Relaxed structures: WMo2N3

Biaxial strain was applied to WMo2N3 in the (0001) plane. Positive strain is tensile. The atoms and the rest of the lattice relaxed, so that the only stress is the imposed one.

WMo2N3 (P63/mmc), -0.8% biaxial strain in the (0001) plane, relaxed in PBEsol (VASP):
{"group": "P6_3/mmc", "cell": {"a": 2.811, "c": 17.102}, "sites": [["Mo", "4e", 0, 0, 0.1673], ["N", "2c", "1/3", "2/3", 0.25], ["N", "4f", "1/3", "2/3", 0.583], ["W", "2a", 0, 0, 0]]}

WMo2N3 (P63/mmc), -1.6% biaxial strain in the (0001) plane, relaxed in PBEsol (VASP):
{"group": "P6_3/mmc", "cell": {"a": 2.788, "c": 17.186}, "sites": [["Mo", "4e", 0, 0, 0.1674], ["N", "2c", "1/3", "2/3", 0.25], ["N", "4f", "1/3", "2/3", 0.5832], ["W", "2a", 0, 0, 0]]}

WMo2N3 (P63/mmc), -2.4% biaxial strain in the (0001) plane, relaxed in PBEsol (VASP):
{"group": "P6_3/mmc", "cell": {"a": 2.765, "c": 17.27}, "sites": [["Mo", "4e", 0, 0, 0.1674], ["N", "2c", "1/3", "2/3", 0.25], ["N", "4f", "1/3", "2/3", 0.5832], ["W", "2a", 0, 0, 0]]}

WMo2N3 (P63/mmc), -2.4% biaxial strain in the (0001) plane, other dimensions held, relaxed in PBEsol (VASP):
{"group": "P6_3/mmc", "cell": {"a": 2.765, "c": 17.021}, "sites": [["Mo", "4e", 0, 0, 0.1674], ["N", "2c", "1/3", "2/3", 0.25], ["N", "4f", "1/3", "2/3", 0.5833], ["W", "2a", 0, 0, 0]]}
